Computed properties of CrCu2ZnN (P4/mmm)

This crystal was built from CrFe2ZnN (P4/mmm) by replacing Fe by Cu.

Our DFT code relaxed the cell in PBEsol, with our DFT code's soft PAW datasets, plane waves to 420 eV, Gaussian smearing of 0.1 eV. A copy was also relaxed with the machine-learned potential SevenNet-0 and r2SCAN (our DFT code).

Computing times, on virtual CPUs of a shared AMD EPYC server
Method | k-points | One run
PBEsol (our DFT code) | 10×10×10 | 64 s on 1 CPU
r2SCAN (our DFT code) | 10×10×10 | 36 s on 1 CPU
RPA@PBEsol (VASP) | n/a | not given
SevenNet-0 | n/a | under 1 s on 1 CPU
One run is the wall time to compute the 5-atom cell from scratch, at fixed geometry with those k-points, plus any analysis of its bands, orbitals and charges, which differs between methods. The RPA's time for a cell covers about twenty starts of its program, on the primitive cell and several k-meshes, which count as one run.

The density of states is a broadened average over interpolated bands, and can be 20% or more from the value at the Fermi level itself. Bulk CrCu2ZnN was computed with parallel spins. At its relaxed geometry under PBEsol, the lower of two antiparallel starts ends about 15 meV per magnetic atom higher, and no other order was tried.

The crystal is tetragonal (P4/mmm). Its primitive cell in fractional coordinates:
a, b, c = 3.87, 3.87, 3.747 Å; α, β, γ = 90°, 90°, 90°
N 0 0 0.5
Cr 0 0 0
Cu 0 0.5 0.5
Cu 0.5 0 0.5
Zn 0.5 0.5 0

Property | PBEsol | SevenNet-0 | r2SCAN
Formation energy (eV/atom) | 0.083 | −0.012 | n/a
Spin moment per atom (μB) | 0.25 | n/a | 0.60
Volume per atom (Å³) | 11.22 | 11.77 | n/a
Bulk modulus (GPa) | 162 | 149 | n/a
Density of states at E_F (states/eV per atom) | 0.51 | n/a | 0.35
Shear modulus (GPa) | 74 | 30 | n/a
Debye temperature from elasticity (K) | 461 | 299 | n/a

It has no band gap in PBEsol, and the states at the Fermi level are mainly Cr d. The hybrid HSE06 in our DFT code has no result, as its electronic state failed the program's own checks. The hybrid HSE06 in the program VASP has no result, as it failed a test of convergence.

At 0 K, PBEsol finds no imaginary vibration at the zone centre, though SevenNet-0 finds a vibration that is very soft or unstable. In PBEsol it is unstable against its elements. The RPA's numerical error is about 5 meV per atom in a crystal with a clear gap and 15 in one without (40 in a magnetic metal), or at times three times that, so it doesn't resolve smaller differences. Its formation energies count from magnetic elements whose own energies can be 0.1 to 0.2 eV per atom off. In RPA@PBEsol (VASP), at the PBEsol geometry and so with some strain energy, this crystal's formation energy from the elements is 0.137 eV/atom.